SrNiGa3 (Cmcm)

The starting structure is that of SrPdGa3 (Cmcm), with Pd replaced by Ni.

Method
VASP relaxed the atoms and the lattice in PBE, with PBE PAW potentials (Ni_pv, Ga_d, Sr_sv), a 520 eV cutoff, Gaussian smearing of 0.1 eV and 5×5×5 k-points along the computed cell's own vectors. The spins are collinear and spin–orbit coupling is left out, so no moment has an orbital part. An atom's moment is the part within a sphere round it, so the atoms' moments needn't add up to the cell's.

Computing times, on virtual CPUs of a shared server
Method | k-points | Work | Runs | Total CPU time
PBE (VASP) | 5×5×5 | 1 cell of 10 atoms, relaxed | 7 | 4.9 h
A total includes any relaxation, mostly from another method's geometry, and further runs for band edges, spin states, other properties or references, whose cells and meshes can differ.

The PBE formation energy is against the pure elements, each relaxed by the same method, and has no fitted corrections. In a test on known compounds, such values lay typically 0.05 eV per atom from measured enthalpies, and over 0.18 in one case of ten. It doesn't show whether the crystal is stable against other compounds.

Structure
The crystal is orthorhombic, Cmcm (No. 63), with a = 6.311 Å, b = 10.280 Å, c = 6.029 Å. These and the sites are of the conventional cell, and the computed one has 10 atoms.

Element | Site | Position | Spin moment in PBE (μB)
Ni | 4c | 0, 0.1016, 3/4 | 0.00
Ga | 4c | 0, 0.6635, 1/4 | 0.00
Ga | 8e | 0.2604, 0, 0 | 0.00
Sr | 4c | 0, 0.2414, 1/4 | 0.00

Results
Property | Method and value
Net spin moment of the 10-atom cell | PBE gives 0.00 μB
Formation energy | PBE gives −0.444 eV/atom
Volume | PBE gives 19.56 Å³ per atom

In PBE the state given has no atom with a moment of 0.1 μB or more, and no gap or one of under 0.1 eV. Its spins started with sizes of 1.5 μB on Ni. The crystal was first relaxed from a start with parallel spins, and two other patterns of signs were then tried at that geometry. Both ended with much the same moments as the first. An order that wasn't tried may lie lower. The relaxation kept the symmetry of the atoms and their starting spins. Any distortions of under 0.02 Å were then averaged out.